Relaxed structures: LiAgGa2Si2

Hydrostatic pressure was applied to LiAgGa2Si2. The atoms and the lattice relaxed at each pressure.

LiAgGa2Si2 (P-3m1), unstable to distortion according to a learned potential, relaxed in PBE (VASP) (doubtful):
{"group": "P-3m1", "cell": {"a": 4.134, "c": 7.247}, "sites": [["Ag", "1a", 0, 0, 0], ["Ga", "2d", "1/3", "2/3", 0.2991], ["Li", "1b", 0, 0, 0.5], ["Si", "2d", "1/3", "2/3", 0.7727]]}

LiAgGa2Si2 (P-3m1), at 1.5 GPa, relaxed in PBE (VASP) (doubtful):
{"group": "P-3m1", "cell": {"a": 4.117, "c": 7.066}, "sites": [["Ag", "1a", 0, 0, 0], ["Ga", "2d", "1/3", "2/3", 0.3057], ["Li", "1b", 0, 0, 0.5], ["Si", "2d", "1/3", "2/3", 0.7736]]}

LiAgGa2Si2 (P-3m1), at 3 GPa, relaxed in PBE (VASP) (doubtful):
{"group": "P-3m1", "cell": {"a": 4.101, "c": 6.919}, "sites": [["Ag", "1a", 0, 0, 0], ["Ga", "2d", "1/3", "2/3", 0.3109], ["Li", "1b", 0, 0, 0.5], ["Si", "2d", "1/3", "2/3", 0.775]]}

LiAgGa2Si2 (P-3m1), at 6 GPa, relaxed in PBE (VASP):
{"group": "P-3m1", "cell": {"a": 4.093, "c": 6.635}, "sites": [["Ag", "1a", 0, 0, 0], ["Ga", "2d", "1/3", "2/3", 0.3153], ["Li", "1b", 0, 0, 0.5], ["Si", "2d", "1/3", "2/3", 0.7764]]}
